Relaxed structures: BiSb3Te6

One point defect at a time was put into BiSb3Te6: Bi-on-Te antisite (site 2 of 6); Te vacancy (site 4 of 6). The perfect cell has 30 atoms. Its lattice was held, and the atoms relaxed.

A neutral Bi-on-Te antisite (site 2 of 6) in BiSb3Te6 (Cm), 30-atom cell, relaxed in PBE+D3(BJ) (VASP):
30
Lattice="0.8573 0 -9.6542 7.6106 -6.3845 0.0814 -7.6106 -6.3845 -0.0814" pbc="T T T"
Te -1.173 -6.385 -9.578
Te -1.15 -10.658 -9.523
Te -1.15 -2.111 -9.523
Sb -3.459 -6.385 -7.798
Sb 4.167 -8.52 -7.713
Sb 4.167 -4.249 -7.713
Sb 0.332 -8.501 -7.63
Sb 7.92 -6.385 -7.568
Sb 0.332 -4.268 -7.63
Te -2.113 -8.5 -6.089
Te -2.113 -4.269 -6.089
Te 1.611 -10.638 -6.039
Te 1.587 -6.385 -6.043
Te 5.501 -6.385 -5.975
Te 1.611 -2.131 -6.039
Bi -4.631 -6.384 -3.906
Te -0.76 -10.632 -3.584
Te 2.922 -8.49 -3.597
Te -0.74 -6.385 -3.597
Te 2.922 -4.279 -3.597
Te -0.76 -2.137 -3.584
Sb -7.029 -6.384 -2.136
Bi -3.312 -8.485 -2.028
Sb 0.526 -8.518 -1.992
Bi -3.312 -4.284 -2.028
Sb 0.526 -4.251 -1.992
Bi 4.365 -6.384 -1.857
Te 2.021 -10.634 0.008
Te 2.032 -6.384 0.021
Te 2.021 -2.135 0.008

A neutral Te vacancy (site 4 of 6) in BiSb3Te6 (Cm), 30-atom cell, relaxed in PBE+D3(BJ) (VASP):
29
Lattice="0.8573 0 -9.6542 7.6106 -6.3845 0.0814 -7.6106 -6.3845 -0.0814" pbc="T T T"
Te -1.127 -10.547 -9.558
Te -1.228 -6.385 -9.59
Te 2.854 -6.385 -9.617
Te -1.127 -2.222 -9.558
Sb -3.495 -6.385 -7.791
Sb 4.194 -8.581 -7.729
Sb 4.194 -4.188 -7.729
Sb 0.35 -8.239 -7.582
Sb 0.35 -4.53 -7.582
Sb 7.946 -6.385 -7.48
Te 1.567 -10.535 -6.097
Te -2.09 -8.458 -6.099
Te -2.09 -4.311 -6.099
Te 1.567 -2.234 -6.097
Te 5.467 -6.385 -6.002
Te -4.698 -6.384 -3.796
Te -0.778 -10.64 -3.582
Te 2.916 -8.443 -3.608
Te -0.664 -6.384 -3.619
Te 2.916 -4.326 -3.608
Te -0.778 -2.129 -3.582
Sb -7.058 -6.384 -2.148
Bi -3.325 -8.526 -2.037
Sb 0.55 -8.493 -1.993
Sb 0.55 -4.276 -1.993
Bi -3.325 -4.243 -2.037
Bi 4.424 -6.384 -1.785
Te 2.011 -10.64 -0.01
Te 2.011 -2.129 -0.01
